Relaxed structures: AlGaMgO4

Films of AlGaMgO4 with (11-20) faces were cut to different thicknesses. Each has the bulk's composition, and bare surfaces. Indices refer to the conventional cell of the ordered crystal (R3m). The in-plane lattice was held at the bulk's, and all atoms relaxed.

AlGaMgO4 (R3m), relaxed in PBEsol (VASP):
{"group": "R3m", "cell": {"a": 3.146, "c": 25.321}, "sites": [["Al", "3a", 0, 0, 0.9966], ["Ga", "3a", 0, 0, 0.2149], ["Mg", "3a", 0, 0, 0.7776], ["O", "3a", 0, 0, 0.1359], ["O", "3a", 0, 0, 0.2944], ["O", "3a", 0, 0, 0.6994], ["O", "3a", 0, 0, 0.8813]]}

The (11-20) surface of AlGaMgO4 (R3m), 4.7 Å film, relaxed in PBEsol (VASP):
21
Lattice="8.6337 -0.0001 0 -1.1463 5.3271 0 0 0 16.146" pbc="T T F"
O 0.914 1.866 5.746
O 4.433 1.728 6.308
Ga 2.594 1.952 6.412
Mg 4.814 3.631 6.447
O 6.837 3.521 6.578
O 2.799 3.848 6.598
Al -0.355 2.469 6.747
O 2.606 0.91 8.073
Mg 5.017 1.002 8.073
O 8.059 1.184 8.073
O 0.193 3.661 8.073
Ga 1.876 4.423 8.073
Al 6.864 4.632 8.073
O 5.042 4.752 8.073
Al -0.355 2.469 9.399
O 2.799 3.848 9.548
O 6.837 3.521 9.568
Ga 2.594 1.952 9.734
Mg 4.814 3.631 9.699
O 4.433 1.728 9.838
O 0.914 1.866 10.4

The (11-20) surface of AlGaMgO4 (R3m), 6.3 Å film, relaxed in PBEsol (VASP):
28
Lattice="8.6337 -0.0001 0 -1.1463 5.3271 0 0 0 17.719" pbc="T T F"
O 0.86 1.41 6.14
O 4.532 1.69 6.252
O 2.663 3.638 6.273
O 6.785 3.773 6.276
Mg 4.754 3.653 6.423
Ga 2.704 1.802 6.487
Al -0.482 2.616 6.785
Al -1.035 5.257 6.969
O 7.486 1.134 7.529
O 0.23 4.064 7.543
Mg 5.506 1.125 7.899
Ga 2.206 4.394 7.911
O 2.747 0.848 8.145
O 4.248 4.549 8.133
O 4.821 1.886 9.586
O 2.174 3.511 9.574
Ga 2.779 1.73 9.808
Mg 4.933 3.789 9.82
O 0.803 1.401 10.176
O 6.913 3.798 10.19
Al -0.462 2.594 10.75
Al -1.055 5.279 10.934
Ga 2.131 4.465 11.232
Mg 5.327 0.989 11.296
O 3.236 0.974 11.446
O 7.359 1.109 11.443
O 3.959 4.353 11.467
O 0.287 4.073 11.579

The (11-20) surface of AlGaMgO4 (R3m), 7.9 Å film, relaxed in PBEsol (VASP):
35
Lattice="8.6337 -0.0001 0 -1.1463 5.3271 0 0 0 19.292" pbc="T T F"
O 4.398 1.961 6.158
O 1.738 3.405 6.355
Mg 5.217 3.685 6.403
Ga 2.579 1.731 6.477
O 0.778 1.123 6.707
O 7.097 3.905 6.665
Al -0.16 2.727 6.982
O 4.178 4.532 7.794
Mg 5.353 1.174 7.895
O 3.103 0.736 8.026
Ga 2.206 4.232 7.96
O 7.42 1.559 8.137
Al -1.043 5.287 8.133
O 0.273 3.814 8.375
O 0.831 1.108 9.646
Ga 2.752 1.56 9.646
O 4.812 1.898 9.646
Al 8.034 2.643 9.646
O 2.658 3.442 9.646
Mg 4.804 3.861 9.646
O 6.768 4.297 9.646
O 0.273 3.814 10.917
O 7.42 1.559 11.155
Al -1.043 5.287 11.159
O 3.103 0.736 11.266
Ga 2.206 4.232 11.332
Mg 5.353 1.174 11.397
O 4.178 4.532 11.498
Al -0.16 2.727 12.31
O 0.778 1.123 12.585
O 7.097 3.905 12.627
Ga 2.579 1.731 12.815
O 1.738 3.405 12.937
Mg 5.217 3.685 12.889
O 4.398 1.961 13.134
